Relaxed structures: TaCr2N

In TaCr2N, every Cr atom was replaced by Nb or Mo. Each began in the structure of TaCr2N, and the atoms and the lattice relaxed within its symmetry.

TaCr2N (Cmmm), relaxed in AM05 (VASP):
{"group": "Cmmm", "cell": {"a": 4.261, "b": 7.477, "c": 2.857}, "sites": [["Cr", "4j", 0, 0.3278, 0.5], ["N", "2b", 0, 0.5, 0], ["Ta", "2a", 0, 0, 0]]}

TaCr2N (Cmmm), relaxed in MS1 (VASP):
{"group": "Cmmm", "cell": {"a": 4.26, "b": 7.549, "c": 2.855}, "sites": [["Cr", "4j", 0, 0.3255, 0.5], ["N", "2b", 0, 0.5, 0], ["Ta", "2a", 0, 0, 0]]}

TaNb2N (Cmmm), unstable to distortion according to a learned potential, relaxed in PBEsol (our DFT code):
{"group": "Cmmm", "cell": {"a": 4.55, "b": 8.753, "c": 2.929}, "sites": [["N", "2b", 0, 0.5, 0], ["Nb", "4j", 0, 0.3295, 0.5], ["Ta", "2a", 0, 0, 0]]}

TaNb2N (Cmmm), unstable to distortion according to a learned potential, relaxed in AM05 (VASP):
{"group": "Cmmm", "cell": {"a": 4.55, "b": 8.788, "c": 2.938}, "sites": [["N", "2b", 0, 0.5, 0], ["Nb", "4j", 0, 0.3293, 0.5], ["Ta", "2a", 0, 0, 0]]}

TaNb2N (Cmmm), unstable to distortion according to a learned potential, relaxed in r2SCAN+rVV10 (our DFT code):
{"group": "Cmmm", "cell": {"a": 4.585, "b": 8.788, "c": 2.935}, "sites": [["N", "2b", 0, 0.5, 0], ["Nb", "4j", 0, 0.3289, 0.5], ["Ta", "2a", 0, 0, 0]]}

TaNb2N (Cmmm), unstable to distortion according to a learned potential, relaxed in MS1 (VASP):
{"group": "Cmmm", "cell": {"a": 4.582, "b": 8.802, "c": 2.932}, "sites": [["N", "2b", 0, 0.5, 0], ["Nb", "4j", 0, 0.3298, 0.5], ["Ta", "2a", 0, 0, 0]]}

TaNb2N (Cmmm), unstable to distortion according to a learned potential, relaxed in HSE06 (our DFT code):
{"group": "Cmmm", "cell": {"a": 4.583, "b": 8.792, "c": 2.926}, "sites": [["N", "2b", 0, 0.5, 0], ["Nb", "4j", 0, 0.3302, 0.5], ["Ta", "2a", 0, 0, 0]]}

TaMo2N (Cmmm), unstable to distortion according to a learned potential, relaxed in PBEsol (our DFT code):
{"group": "Cmmm", "cell": {"a": 4.42, "b": 8.203, "c": 3.004}, "sites": [["Mo", "4j", 0, 0.3291, 0.5], ["N", "2b", 0, 0.5, 0], ["Ta", "2a", 0, 0, 0]]}

TaMo2N (Cmmm), unstable to distortion according to a learned potential, relaxed in AM05 (VASP):
{"group": "Cmmm", "cell": {"a": 4.419, "b": 8.184, "c": 2.995}, "sites": [["Mo", "4j", 0, 0.3293, 0.5], ["N", "2b", 0, 0.5, 0], ["Ta", "2a", 0, 0, 0]]}

TaMo2N (Cmmm), unstable to distortion according to a learned potential, relaxed in r2SCAN+rVV10 (our DFT code):
{"group": "Cmmm", "cell": {"a": 4.437, "b": 8.235, "c": 3.012}, "sites": [["Mo", "4j", 0, 0.328, 0.5], ["N", "2b", 0, 0.5, 0], ["Ta", "2a", 0, 0, 0]]}

TaMo2N (Cmmm), unstable to distortion according to a learned potential, relaxed in MS1 (VASP):
{"group": "Cmmm", "cell": {"a": 4.437, "b": 8.245, "c": 3.013}, "sites": [["Mo", "4j", 0, 0.3285, 0.5], ["N", "2b", 0, 0.5, 0], ["Ta", "2a", 0, 0, 0]]}

TaMo2N (Cmmm), unstable to distortion according to a learned potential, relaxed in HSE06 (our DFT code):
{"group": "Cmmm", "cell": {"a": 4.418, "b": 8.208, "c": 3.015}, "sites": [["Mo", "4j", 0, 0.3294, 0.5], ["N", "2b", 0, 0.5, 0], ["Ta", "2a", 0, 0, 0]]}

TaNb2N (Cmmm), held on the lattice of TaCr2N, relaxed in r2SCAN (our DFT code):
{"group": "Cmmm", "cell": {"a": 4.29, "b": 7.53, "c": 2.866}, "sites": [["N", "2b", 0, 0.5, 0], ["Nb", "4j", 0, 0.3155, 0.5], ["Ta", "2a", 0, 0, 0]]}

TaNb2N (Cmmm), held on the lattice of TaCr2N, relaxed in PBEsol (our DFT code):
{"group": "Cmmm", "cell": {"a": 4.277, "b": 7.481, "c": 2.853}, "sites": [["N", "2b", 0, 0.5, 0], ["Nb", "4j", 0, 0.3156, 0.5], ["Ta", "2a", 0, 0, 0]]}

TaNb2N (Cmmm), held on the lattice of TaCr2N, relaxed in AM05 (VASP):
{"group": "Cmmm", "cell": {"a": 4.261, "b": 7.478, "c": 2.857}, "sites": [["N", "2b", 0, 0.5, 0], ["Nb", "4j", 0, 0.3156, 0.5], ["Ta", "2a", 0, 0, 0]]}

TaNb2N (Cmmm), held on the lattice of TaCr2N, relaxed in r2SCAN+rVV10 (our DFT code):
{"group": "Cmmm", "cell": {"a": 4.283, "b": 7.513, "c": 2.857}, "sites": [["N", "2b", 0, 0.5, 0], ["Nb", "4j", 0, 0.3153, 0.5], ["Ta", "2a", 0, 0, 0]]}

TaNb2N (Cmmm), held on the lattice of TaCr2N, relaxed in MS1 (VASP):
{"group": "Cmmm", "cell": {"a": 4.26, "b": 7.548, "c": 2.855}, "sites": [["N", "2b", 0, 0.5, 0], ["Nb", "4j", 0, 0.3162, 0.5], ["Ta", "2a", 0, 0, 0]]}

TaNb2N (Cmmm), held on the lattice of TaCr2N, relaxed in HSE06 (our DFT code):
{"group": "Cmmm", "cell": {"a": 4.242, "b": 7.501, "c": 2.854}, "sites": [["N", "2b", 0, 0.5, 0], ["Nb", "4j", 0, 0.3163, 0.5], ["Ta", "2a", 0, 0, 0]]}
